Orthorhombic Ba4CoPd4Si5 from first principles

The starting structure is that of Sr4Pd5P5 (Cmcm), with the Pd on one of its sites replaced by Co, P replaced by Si, and Sr replaced by Ba.

Method
VASP relaxed the atoms and the lattice in PBE, with PBE PAW potentials (Si, Co, Pd, Ba_sv_GW), a 520 eV cutoff, Gaussian smearing of 0.1 eV and 6×3×6 k-points along the computed cell's own vectors. The spins are collinear and spin–orbit coupling is left out, so no moment has an orbital part. An atom's moment is the part within a sphere round it, so the atoms' moments needn't add up to the cell's.

Computing times, on virtual CPUs of a shared Intel Xeon server
Method | k-points | Work | Runs | Total CPU time
PBE (VASP) | 6×3×6 | 1 cell of 28 atoms, relaxed | 4 | 14 h
A total includes any relaxation, mostly from another method's geometry, and further runs for band edges, spin states, other properties or references, whose cells and meshes can differ.

The PBE formation energy is against the pure elements, each relaxed by the same method, and has no fitted corrections. In a test on known compounds, such values lay typically 0.05 eV per atom from measured enthalpies, and over 0.18 in one case of ten. It doesn't show whether the crystal is stable against other compounds.

Structure
The crystal is orthorhombic (Cmcm). Its 28-atom cell in extended XYZ format, in Å:
28
Lattice="4.319 0 0 0 0 9.6976 2.1595 -15.6649 0" pbc="T T T"
Si 2.16 -7.21 2.424
Si 2.16 -14.271 2.424
Si 2.16 -14.556 7.273
Si 4.319 -1.394 7.273
Si 4.319 -1.109 2.424
Si 4.319 -10.784 7.273
Si 2.16 -4.88 2.424
Si 2.16 -4.654 7.273
Si 4.319 -8.455 7.273
Si 4.319 -11.011 2.424
Co 2.16 -12 2.424
Co 4.319 -3.665 7.273
Pd 4.319 -8.442 2.424
Pd 2.16 -7.223 7.273
Pd 0 0 4.849
Pd 4.319 -3.642 2.424
Pd 2.16 -12.023 7.273
Pd 4.319 -15.554 2.424
Pd 2.16 -0.111 7.273
Pd 0 0 0
Ba 4.319 -5.997 4.929
Ba 2.16 -9.668 4.768
Ba 2.16 -9.668 0.08
Ba 4.319 -5.997 9.617
Ba 4.319 -13.252 9.641
Ba 2.16 -2.413 4.792
Ba 2.16 -2.413 0.057
Ba 4.319 -13.252 4.905

Spin moments in μB, in the same order of atoms:
PBE: 0.00 0.00 0.00 0.00 0.00 0.00 0.00 0.00 0.00 0.00 0.00 0.00 0.00 0.00 0.00 0.00 0.00 0.00 0.00 0.00 0.00 0.00 0.00 0.00 0.00 0.00 0.00 0.00

Results
Property | Method and value
Net spin moment of the 28-atom cell | PBE gives 0.00 μB
Formation energy | PBE gives −0.527 eV/atom
Volume | PBE gives 23.43 Å³ per atom

In PBE the state given has no atom with a moment of 0.1 μB or more, and no gap or one of under 0.1 eV. Its spins started with sizes of 2.5 μB on Co. The crystal was first relaxed from a start with parallel spins, and one other pattern of signs was then tried at that geometry. That ended with much the same moments as the first. An order that wasn't tried may lie lower. The relaxation kept the symmetry of the atoms and their starting spins. Any distortions of under 0.02 Å were then averaged out.